Relaxed structures: SiO2

Biaxial strain was applied to SiO2 in the (110) plane. Positive strain is tensile. The atoms and the rest of the lattice relaxed, so that the only stress is the imposed one.

SiO2 (P41212), +1% biaxial strain in the (110) plane, relaxed in LDA (Quantum ESPRESSO):
{"group": "C222_1", "cell": {"a": 6.987, "b": 7.043, "c": 6.911}, "sites": [["O", "8c", 0.0634, 0.3262, 0.5683], ["O", "8c", 0.1744, 0.0643, 0.8182], ["Si", "4a", 0.1969, 0.5, 0.5], ["Si", "4b", 0, 0.1977, 0.75]]}

SiO2 (P41212), +2% biaxial strain in the (110) plane, relaxed in LDA (Quantum ESPRESSO):
{"group": "C222_1", "cell": {"a": 7.002, "b": 7.113, "c": 6.979}, "sites": [["O", "8c", 0.0674, 0.3294, 0.572], ["O", "8c", 0.1718, 0.0691, 0.8218], ["Si", "4a", 0.2002, 0.5, 0.5], ["Si", "4b", 0, 0.2018, 0.75]]}

SiO2 (P41212), +3% biaxial strain in the (110) plane, relaxed in LDA (Quantum ESPRESSO):
{"group": "C222_1", "cell": {"a": 7.022, "b": 7.182, "c": 7.048}, "sites": [["O", "8c", 0.0719, 0.3329, 0.576], ["O", "8c", 0.1688, 0.0741, 0.8258], ["Si", "4a", 0.204, 0.5, 0.5], ["Si", "4b", 0, 0.206, 0.75]]}

SiO2 (P41212), +3% biaxial strain in the (110) plane, other dimensions held, relaxed in LDA (Quantum ESPRESSO):
{"group": "C222_1", "cell": {"a": 6.973, "b": 7.182, "c": 7.048}, "sites": [["O", "8c", 0.0699, 0.332, 0.575], ["O", "8c", 0.1703, 0.0728, 0.8246], ["Si", "4a", 0.2023, 0.5, 0.5], ["Si", "4b", 0, 0.205, 0.75]]}
